Computed properties of Ba4AgIn (P4/mmm)

The starting structure is a calculated one from the Alexandria database (agm005806655).

r2SCAN: meta-GGA DFT (our DFT code), gave the structure
HSE06: hybrid DFT (our DFT code), at the r2SCAN geometry
PBEsol: plane-wave DFT (our DFT code), relaxed for itself
PET-OMat-S: machine-learned potential, relaxed for itself

Computing times, on virtual CPUs of a shared AMD EPYC server
Method | k-points | One run
r2SCAN (our DFT code) | 9×9×3 | 75 s on 1 CPU
r2SCAN (VASP) | 9×9×3 | not given
PBEsol (our DFT code) | 9×9×3 | 48 s on 1 CPU
r2SCAN+SOC (our DFT code) | 9×9×3 | 35 s on 2 CPUs
HSE06 (our DFT code) | 9×9×3 | 48 s on 8 CPUs
HISS (our DFT code) | 9×9×3 | 30 s on 8 CPUs
PET-OMat-S | n/a | under 1 s on 1 CPU
One run is the wall time to compute the 6-atom cell from scratch, at fixed geometry with those k-points, plus any analysis of its bands, orbitals and charges, which differs between methods.

HSE06 tends to make a metal's bands too wide and its moments too large, so a GGA is often nearer to measurement. The density of states is a broadened average over interpolated bands, and can be 20% or more from the value at the Fermi level itself.

Property | r2SCAN | HSE06 | PBEsol | PET-OMat-S
Formation energy (eV/atom) | −0.279 | n/a | −0.232 | −0.247
Volume per atom (Å³) | 46.43 | n/a | 42.59 | 46.30
Bulk modulus (GPa) | n/a | n/a | 16 | 14
Density of states at E_F (states/eV per atom) | 1.15 | 1.03 | 1.13 | n/a
Shear modulus (GPa) | n/a | n/a | 9 | 7
Debye temperature from elasticity (K) | n/a | n/a | 130 | 110
Highest phonon at Γ (cm⁻¹) | n/a | n/a | 95 | 90

It has no band gap in r2SCAN. It has none in HSE06 or HISS either.

At 0 K, PBEsol finds no imaginary vibration at the zone centre.

Tetragonal, P4/mmm (No. 123), with a = 4.205 Å, c = 15.756 Å
Ag 1a (0, 0, 0)
In 1d (1/2, 1/2, 1/2)
Ba 2g (0, 0, 0.3693), 2h (1/2, 1/2, 0.1222)